Crystal record: Ta4PBr (P4mm)

Ta4PBr was built from Ta4NBr (P4mm; itself made from Ta2Se by substitution) by replacing N by P.

PBE: plane-wave DFT (Quantum ESPRESSO), gave the structure
MACE-MPA-0: machine-learned potential, relaxed for itself

Computing times, on virtual CPUs of a shared server
Method | k-points | One run
PBE (Quantum ESPRESSO) | 11×11×4 | 2 min on 4 CPUs
SCAN (VASP) | 11×11×4 | not given
MACE-MPA-0 | n/a | under 1 s on 1 CPU
One run is the wall time to compute the 6-atom cell from scratch, at fixed geometry with those k-points, plus any analysis of its bands, orbitals and charges, which differs between methods.

A machine-learned potential finds that this structure, once disturbed, distorts and gains at least 74 meV per atom. The density of states is a broadened average over interpolated bands, and can be 20% or more from the value at the Fermi level itself. The formation energy's elemental references include the Br2 molecule and orthorhombic P.

The crystal is tetragonal (P4mm). Its primitive cell in fractional coordinates:
a, b, c = 3.348, 3.348, 10.602 Å; α, β, γ = 90°, 90°, 90°
P 0 0 0.6661
Br 0.5 0.5 0.3791
Ta 0.5 0.5 0.7544
Ta 0 0 0.2126
Ta 0 0 0.9206
Ta 0.5 0.5 0.0672

At 0 K, MACE-MPA-0 finds it unstable, with imaginary vibration in a supercell of 24 atoms (down to 41i cm⁻¹).

Property | Method and value
Formation energy (eV/atom) | PBE gives −0.267, MACE-MPA-0 gives −0.299
Volume per atom (Å³) | PBE gives 19.81, MACE-MPA-0 gives 19.75
Bulk modulus (GPa) | MACE-MPA-0 gives 59
Density of states at E_F (states/eV per atom) | PBE gives 0.64

It has no band gap in PBE, and the states at the Fermi level are mainly Ta d.